Relaxed structures: Sc2InN3

In Sc2InN3, a fraction x of the Sc atoms was replaced by Ga. Every composition used one cell of 12 atoms with 4 of these sites, and the atoms and the lattice relaxed.

ScGaInN3 (Pm), unstable to distortion according to a learned potential, relaxed in PBEsol (Quantum ESPRESSO) (doubtful):
{"group": "Pm", "cell": {"a": 5.513, "b": 3.166, "c": 7.747, "beta": 90.15}, "sites": [["Ga", "1a", 0.2165, 0, 0.4919], ["Ga", "1a", 0.9072, 0, 0.848], ["In", "1a", 0.5796, 0, 0.1735], ["In", "1b", 0.4146, 0.5, 0.8237], ["N", "1a", 0.2207, 0, 0.9905], ["N", "1a", 0.6359, 0, 0.6775], ["N", "1a", 0.922, 0, 0.3332], ["N", "1b", 0.1106, 0.5, 0.6435], ["N", "1b", 0.4063, 0.5, 0.3436], ["N", "1b", 0.7524, 0.5, 0.997], ["Sc", "1b", 0.08, 0.5, 0.167], ["Sc", "1b", 0.7541, 0.5, 0.5106]]}

Ga2InN3 (P21/m), unstable to distortion according to a learned potential, relaxed in PBEsol (Quantum ESPRESSO):
{"group": "P2_1/m", "cell": {"a": 5.63, "b": 3.061, "c": 8.695, "beta": 92.27}, "sites": [["Ga", "2e", 0.156, 0.25, 0.9145], ["Ga", "2e", 0.1794, 0.75, 0.571], ["In", "2e", 0.3781, 0.25, 0.2318], ["N", "2e", 0.1734, 0.25, 0.4241], ["N", "2e", 0.1968, 0.75, 0.0628], ["N", "2e", 0.3255, 0.25, 0.732]]}
